Relaxed structures: Al2Cu

In Al2Cu, every Cu atom was replaced by Ni or Ru. Each began in the structure of Al2Cu, and the atoms and the lattice relaxed within its symmetry.

Al2Cu (Fm-3m), relaxed in optB86b-vdW (VASP):
{"group": "Fm-3m", "cell": {"a": 5.76}, "sites": [["Al", "8c", 0.25, 0.25, 0.25], ["Cu", "4b", 0, 0, 0.5]]}

Al2Cu (Fm-3m), relaxed in r2SCAN+rVV10 (VASP):
{"group": "Fm-3m", "cell": {"a": 5.723}, "sites": [["Al", "8c", 0.25, 0.25, 0.25], ["Cu", "4b", 0, 0, 0.5]]}

Al2Ni (Fm-3m), relaxed in optB86b-vdW (VASP):
{"group": "Fm-3m", "cell": {"a": 5.658}, "sites": [["Al", "8c", 0.25, 0.25, 0.25], ["Ni", "4b", 0, 0, 0.5]]}

Al2Ru (Fm-3m), unstable to distortion according to a learned potential, relaxed in PBEsol (GPAW):
{"group": "Fm-3m", "cell": {"a": 5.821}, "sites": [["Al", "8c", 0.25, 0.25, 0.25], ["Ru", "4b", 0, 0, 0.5]]}

Al2Ru (Fm-3m), unstable to distortion according to a learned potential, relaxed in optB86b-vdW (VASP):
{"group": "Fm-3m", "cell": {"a": 5.844}, "sites": [["Al", "8c", 0.25, 0.25, 0.25], ["Ru", "4b", 0, 0, 0.5]]}

Al2Ru (Fm-3m), unstable to distortion according to a learned potential, relaxed in r2SCAN+rVV10 (VASP):
{"group": "Fm-3m", "cell": {"a": 5.812}, "sites": [["Al", "8c", 0.25, 0.25, 0.25], ["Ru", "4b", 0, 0, 0.5]]}

Al2Ni (Fm-3m), held on the lattice of Al2Cu, spin-polarized, relaxed in PBEsol (GPAW):
{"group": "Fm-3m", "cell": {"a": 5.738}, "sites": [["Al", "8c", 0.25, 0.25, 0.25], ["Ni", "4b", 0, 0, 0.5]]}

Al2Ni (Fm-3m), held on the lattice of Al2Cu, spin-polarized, relaxed in optB86b-vdW (VASP):
{"group": "Fm-3m", "cell": {"a": 5.76}, "sites": [["Al", "8c", 0.25, 0.25, 0.25], ["Ni", "4b", 0, 0, 0.5]]}
